Relaxed structures: MgLaLuSiO6

In MgLaLuSiO6, every Mg atom was replaced by Zn or Cd. Each began in the structure of MgLaLuSiO6, and the atoms and the lattice relaxed within its symmetry.

MgLaLuSiO6 (R3), relaxed in optB86b-vdW (VASP):
{"group": "R3", "cell": {"a": 5.37, "c": 12.89}, "sites": [["La", "3a", 0, 0, 0.7509], ["Lu", "3a", 0, 0, 0.2662], ["Mg", "3a", 0, 0, 0.0005], ["O", "9b", 0.0261, 0.4291, 0.245], ["O", "9b", 0.1242, 0.7614, 0.0825], ["Si", "3a", 0, 0, 0.4997]]}

MgLaLuSiO6 (R3), relaxed in BEEF-vdW (VASP):
{"group": "R3", "cell": {"a": 5.421, "c": 13.043}, "sites": [["La", "3a", 0, 0, 0.7512], ["Lu", "3a", 0, 0, 0.2682], ["Mg", "3a", 0, 0, 0.0009], ["O", "9b", 0.0276, 0.4285, 0.2444], ["O", "9b", 0.1226, 0.7577, 0.0823], ["Si", "3a", 0, 0, 0.4998]]}

MgLaLuSiO6 (R3), relaxed in r2SCAN+D4 (our DFT code):
{"group": "R3", "cell": {"a": 5.345, "c": 12.85}, "sites": [["La", "3a", 0, 0, 0.7511], ["Lu", "3a", 0, 0, 0.2669], ["Mg", "3a", 0, 0, 0.0006], ["O", "9b", 0.0269, 0.4298, 0.2447], ["O", "9b", 0.1258, 0.7623, 0.0825], ["Si", "3a", 0, 0, 0.4997]]}

MgLaLuSiO6 (R3), relaxed in WC (SIESTA):
{"group": "R3", "cell": {"a": 5.372, "c": 12.866}, "sites": [["La", "3a", 0, 0, 0.7507], ["Lu", "3a", 0, 0, 0.2662], ["Mg", "3a", 0, 0, 0.0005], ["O", "9b", 0.0268, 0.4279, 0.2452], ["O", "9b", 0.124, 0.7607, 0.0824], ["Si", "3a", 0, 0, 0.4997]]}

ZnLaLuSiO6 (R3), relaxed in PBEsol (our DFT code):
{"group": "R3", "cell": {"a": 5.398, "c": 12.839}, "sites": [["La", "3a", 0, 0, 0.7516], ["Lu", "3a", 0, 0, 0.2695], ["O", "9b", 0.0316, 0.4234, 0.2442], ["O", "9b", 0.1192, 0.7493, 0.0812], ["Si", "3a", 0, 0, 0.5003], ["Zn", "3a", 0, 0, 0.0024]]}

ZnLaLuSiO6 (R3), relaxed in optB86b-vdW (VASP):
{"group": "R3", "cell": {"a": 5.431, "c": 12.901}, "sites": [["La", "3a", 0, 0, 0.7516], ["Lu", "3a", 0, 0, 0.2687], ["O", "9b", 0.0319, 0.4235, 0.2441], ["O", "9b", 0.1188, 0.7487, 0.0815], ["Si", "3a", 0, 0, 0.5003], ["Zn", "3a", 0, 0, 0.0025]]}

ZnLaLuSiO6 (R3), relaxed in BEEF-vdW (VASP):
{"group": "R3", "cell": {"a": 5.486, "c": 13.077}, "sites": [["La", "3a", 0, 0, 0.7523], ["Lu", "3a", 0, 0, 0.271], ["O", "9b", 0.034, 0.4225, 0.2431], ["O", "9b", 0.1167, 0.7441, 0.0812], ["Si", "3a", 0, 0, 0.5006], ["Zn", "3a", 0, 0, 0.0035]]}

ZnLaLuSiO6 (R3), relaxed in WC (SIESTA):
{"group": "R3", "cell": {"a": 5.413, "c": 12.853}, "sites": [["La", "3a", 0, 0, 0.7515], ["Lu", "3a", 0, 0, 0.2677], ["O", "9b", 0.0306, 0.4238, 0.2447], ["O", "9b", 0.1202, 0.7517, 0.0815], ["Si", "3a", 0, 0, 0.5002], ["Zn", "3a", 0, 0, 0.002]]}

CdLaLuSiO6 (R3), relaxed in PBEsol (our DFT code):
{"group": "R3", "cell": {"a": 5.603, "c": 13.052}, "sites": [["Cd", "3a", 0, 0, 0.0021], ["La", "3a", 0, 0, 0.7473], ["Lu", "3a", 0, 0, 0.276], ["O", "9b", 0.0276, 0.2814, 0.5764], ["O", "9b", 0.1064, 0.715, 0.0815], ["Si", "3a", 0, 0, 0.5008]]}

CdLaLuSiO6 (R3), relaxed in optB86b-vdW (VASP):
{"group": "R3", "cell": {"a": 5.64, "c": 13.12}, "sites": [["Cd", "3a", 0, 0, 0.0025], ["La", "3a", 0, 0, 0.7479], ["Lu", "3a", 0, 0, 0.2754], ["O", "9b", 0.0272, 0.2812, 0.5762], ["O", "9b", 0.106, 0.7138, 0.0817], ["Si", "3a", 0, 0, 0.5007]]}

CdLaLuSiO6 (R3), relaxed in BEEF-vdW (VASP):
{"group": "R3", "cell": {"a": 5.693, "c": 13.31}, "sites": [["Cd", "3a", 0, 0, 0.0026], ["La", "3a", 0, 0, 0.7473], ["Lu", "3a", 0, 0, 0.2772], ["O", "9b", 0.0247, 0.279, 0.5755], ["O", "9b", 0.1044, 0.7102, 0.0819], ["Si", "3a", 0, 0, 0.5009]]}

CdLaLuSiO6 (R3), relaxed in r2SCAN+D4 (our DFT code):
{"group": "R3", "cell": {"a": 5.6, "c": 13.079}, "sites": [["Cd", "3a", 0, 0, 0.0017], ["La", "3a", 0, 0, 0.7483], ["Lu", "3a", 0, 0, 0.2757], ["O", "9b", 0.029, 0.2816, 0.5759], ["O", "9b", 0.1082, 0.7174, 0.082], ["Si", "3a", 0, 0, 0.5006]]}

CdLaLuSiO6 (R3), relaxed in WC (SIESTA):
{"group": "R3", "cell": {"a": 5.627, "c": 13.057}, "sites": [["Cd", "3a", 0, 0, 0.0022], ["La", "3a", 0, 0, 0.7476], ["Lu", "3a", 0, 0, 0.2747], ["O", "9b", 0.0284, 0.2823, 0.5769], ["O", "9b", 0.107, 0.7162, 0.0814], ["Si", "3a", 0, 0, 0.5007]]}

CdLaLuSiO6 (R3), held on the lattice of MgLaLuSiO6, relaxed in r2SCAN (our DFT code):
{"group": "R3", "cell": {"a": 5.359, "c": 12.887}, "sites": [["Cd", "3a", 0, 0, 0.9988], ["La", "3a", 0, 0, 0.751], ["Lu", "3a", 0, 0, 0.2704], ["O", "9b", 0.0373, 0.2878, 0.5757], ["O", "9b", 0.1127, 0.7311, 0.0841], ["Si", "3a", 0, 0, 0.5002]]}

CdLaLuSiO6 (R3), held on the lattice of MgLaLuSiO6, relaxed in PBEsol (our DFT code):
{"group": "R3", "cell": {"a": 5.352, "c": 12.84}, "sites": [["Cd", "3a", 0, 0, 0.9992], ["La", "3a", 0, 0, 0.7508], ["Lu", "3a", 0, 0, 0.2707], ["O", "9b", 0.0366, 0.2884, 0.576], ["O", "9b", 0.1111, 0.7291, 0.0836], ["Si", "3a", 0, 0, 0.5004]]}

CdLaLuSiO6 (R3), held on the lattice of MgLaLuSiO6, relaxed in optB86b-vdW (VASP):
{"group": "R3", "cell": {"a": 5.371, "c": 12.89}, "sites": [["Cd", "3a", 0, 0, 0.9992], ["La", "3a", 0, 0, 0.7509], ["Lu", "3a", 0, 0, 0.2699], ["O", "9b", 0.0366, 0.288, 0.5759], ["O", "9b", 0.1109, 0.7287, 0.084], ["Si", "3a", 0, 0, 0.5004]]}

CdLaLuSiO6 (R3), held on the lattice of MgLaLuSiO6, relaxed in BEEF-vdW (VASP):
{"group": "R3", "cell": {"a": 5.421, "c": 13.044}, "sites": [["Cd", "3a", 0, 0, 0.9998], ["La", "3a", 0, 0, 0.7512], ["Lu", "3a", 0, 0, 0.2715], ["O", "9b", 0.0352, 0.2871, 0.5751], ["O", "9b", 0.1092, 0.7248, 0.084], ["Si", "3a", 0, 0, 0.5004]]}

CdLaLuSiO6 (R3), held on the lattice of MgLaLuSiO6, relaxed in WC (SIESTA):
{"group": "R3", "cell": {"a": 5.373, "c": 12.866}, "sites": [["Cd", "3a", 0, 0, 0.9992], ["La", "3a", 0, 0, 0.7507], ["Lu", "3a", 0, 0, 0.2694], ["O", "9b", 0.0369, 0.2885, 0.5764], ["O", "9b", 0.1117, 0.7303, 0.0837], ["Si", "3a", 0, 0, 0.5004]]}
